Relaxed structures: WMo3S2Te6

A uniaxial stress strained WMo3S2Te6 along [100]. Positive strain is tensile. Indices refer to the conventional cell of the ordered crystal (Imm2). The atoms and the rest of the lattice relaxed, so that the only stress is the imposed one.

WMo3S2Te6 (Imm2), -0.75% uniaxial strain along [100], relaxed in rev-vdW-DF2 (VASP):
{"group": "Imm2", "cell": {"a": 3.41, "b": 27.735, "c": 5.963}, "sites": [["Mo", "2b", 0, 0.5, 0.6464], ["Mo", "4d", 0, 0.2496, 0.3345], ["S", "4d", 0, 0.4448, 0.3303], ["Te", "4d", 0, 0.0652, 0.3353], ["Te", "4d", 0, 0.183, 0.6689], ["Te", "4d", 0, 0.3169, 0.6651], ["W", "2a", 0, 0, 0.6854]]}

WMo3S2Te6 (Imm2), -1.5% uniaxial strain along [100], relaxed in rev-vdW-DF2 (VASP):
{"group": "Imm2", "cell": {"a": 3.384, "b": 27.78, "c": 5.971}, "sites": [["Mo", "2b", 0, 0.5, 0.3534], ["Mo", "4d", 0, 0.2496, 0.6654], ["S", "4d", 0, 0.4447, 0.6691], ["Te", "4d", 0, 0.0652, 0.6642], ["Te", "4d", 0, 0.183, 0.3317], ["Te", "4d", 0, 0.317, 0.3356], ["W", "2a", 0, 0, 0.3148]]}

WMo3S2Te6 (Imm2), -2.25% uniaxial strain along [100], relaxed in rev-vdW-DF2 (VASP):
{"group": "Imm2", "cell": {"a": 3.358, "b": 27.819, "c": 5.981}, "sites": [["Mo", "2b", 0, 0.5, 0.3531], ["Mo", "4d", 0, 0.2496, 0.6656], ["S", "4d", 0, 0.4447, 0.6681], ["Te", "4d", 0, 0.0653, 0.6633], ["Te", "4d", 0, 0.1829, 0.3326], ["Te", "4d", 0, 0.317, 0.3365], ["W", "2a", 0, 0, 0.3145]]}

WMo3S2Te6 (Imm2), -2.25% uniaxial strain along [100], other dimensions held, relaxed in rev-vdW-DF2 (VASP):
{"group": "Imm2", "cell": {"a": 3.358, "b": 27.692, "c": 5.953}, "sites": [["Mo", "2b", 0, 0.5, 0.6471], ["Mo", "4d", 0, 0.2496, 0.3344], ["S", "4d", 0, 0.4444, 0.3316], ["Te", "4d", 0, 0.0657, 0.3362], ["Te", "4d", 0, 0.1825, 0.6679], ["Te", "4d", 0, 0.3174, 0.6637], ["W", "2a", 0, 0, 0.6851]]}
